Computed properties of Ta2MoCu6Al3 (Cmmm)

This crystal was built from WRh2Al (P4/mmm) by replacing W by Ta, then replacing Rh by Cu, then replacing 33.3% of the Ta by Mo in an ordered pattern.

Method
Structure relaxed by r2SCAN in a DFT program. Relaxed separately: the hybrid HSE06, PBEsol and the hybrid HSEsol+SOC.

Computing times, on virtual CPUs of a shared AMD EPYC server
Method | k-points | One run
r2SCAN | 8×8×5 | 1.7 min on 1 CPU
PBEsol | 8×8×5 | 62 s on 1 CPU
r2SCAN+rVV10 | 8×8×5 | 57 s on 1 CPU
HSEsol+SOC | 8×8×5 | 5.3 min on 16 CPUs
HSE06 | 8×8×5 | 62 s on 12 CPUs
One run is the wall time to compute the 12-atom cell from scratch, at fixed geometry with those k-points, plus any analysis of its bands, orbitals and charges, which differs between methods.

HSE06 tends to make a metal's bands too wide and its moments too large, so a GGA is often nearer to measurement. HSEsol+SOC tends to make a metal's bands too wide and its moments too large, so a GGA is often nearer to measurement. HSEsol is HSE06's screened hybrid on PBEsol in place of PBE. The density of states is a broadened average over interpolated bands, and can be 20% or more from the value at the Fermi level itself.

Structure
The crystal is orthorhombic, Cmmm (No. 65), with a = 3.984 Å, b = 11.939 Å, c = 6.817 Å. Its sites are Al 2c (0, 1/2, 1/2), 4j (0, 0.1684, 1/2); Cu 4k (0, 0, 0.280), 8n (0, 0.3329, 0.272); Mo 2b (0, 1/2, 0); Ta 4i (0, 0.1602, 0).

Stability
At 0 K, r2SCAN finds no imaginary vibration at the zone centre. Its r2SCAN energy of mixing from TaCu2Al and MoCu2Al in the P4/mmm structure is −21 meV/atom.

Properties
Formation energy (eV/atom): r2SCAN gives −0.110, HSE06 gives −0.077, PBEsol gives −0.104
Volume per atom (Å³): r2SCAN gives 13.51, HSE06 gives 13.69, PBEsol gives 13.38, HSEsol+SOC gives 13.34
Bulk modulus (GPa): PBEsol gives 173
Density of states within 0.4 eV of E_F (states/eV per atom): r2SCAN gives 0.39, HSE06 gives 0.31, PBEsol gives 0.41, HSEsol+SOC gives 0.30
Shear modulus (GPa): PBEsol gives 82
Debye temperature from elasticity (K): PBEsol gives 412

It has no band gap in r2SCAN. It has none in HSEsol+SOC or HSE06 either. The machine-learned potential MACE-MPA-0 disagrees on the shear modulus, giving 58 GPa. The force field EAM has no result, as it relaxes the crystal to another structure.